PtCoNi2 (R3m)

PtCoNi2 was modelled from PtPdNi2 (R3m; itself made from Ni by substitution) by replacing Pd by Co.

How was it computed?
Structure relaxed by PBE in the program VASP. Relaxed separately: the machine-learned potential PET-OMat-S.

Computing times, on virtual CPUs of a shared server
Method | k-points | One run
PBE (VASP) | 15×15×15 | 2.4 min on 4 CPUs
PET-OMat-S | n/a | under 1 s on 1 CPU
One run is the wall time to compute the 4-atom cell from scratch, at fixed geometry with those k-points, plus any analysis of its bands, orbitals and charges, which differs between methods.

The plasma energy is the unscreened one, from the bands' slopes on the Fermi surface, which was sampled on a fine grid of its own, and not on the k-mesh. It is not the plasmon's energy, which is shifted by transitions between bands. Among metals that have been measured, Drude fits to optical data mostly come within 10% of such values for simple and noble metals. They are up to about 40% lower for transition metals and their compounds, and lower still for strongly correlated ones. The mean over directions is a root mean square. Spin-orbit coupling can matter with Pt: in tests on metals with 5d elements, it lowered the plasma energy by 5% typically and 17% at most. Bulk PtCoNi2 was computed with parallel spins. At its relaxed geometry under PBE, the lower of two antiparallel starts ends about 20 meV per magnetic atom higher, and no other order was tried.

Where are the atoms?
data_PtCoNi2
_symmetry_space_group_name_H-M 'R3m'
_symmetry_Int_Tables_number 160
_cell_length_a 2.623
_cell_length_b 2.623
_cell_length_c 24.987
_cell_angle_alpha 90
_cell_angle_beta 90
_cell_angle_gamma 120
loop_
_atom_site_label
_atom_site_fract_x
_atom_site_fract_y
_atom_site_fract_z
Ni1 0 0 0.4994
Ni2 0 0 0.2453
Co1 0 0 0.7549
Pt1 0 0 0.0004

What does the calculation predict?
Property | Method and value
Formation energy (eV/atom) | PBE gives 0.026, PET-OMat-S gives 0.026
Spin moment per atom (μB) | PBE gives 0.82
Volume per atom (Å³) | PBE gives 12.41, PET-OMat-S gives 12.33
Drude plasma energy (mean over directions), in eV | PBE gives 6.15

It has no band gap in PBE, and the states at the Fermi level are mainly Ni d and Co d.

What is known of its stability?
At 0 K, PET-OMat-S finds no imaginary vibration in a supercell of 64 atoms. In PBE it is unstable against its elements.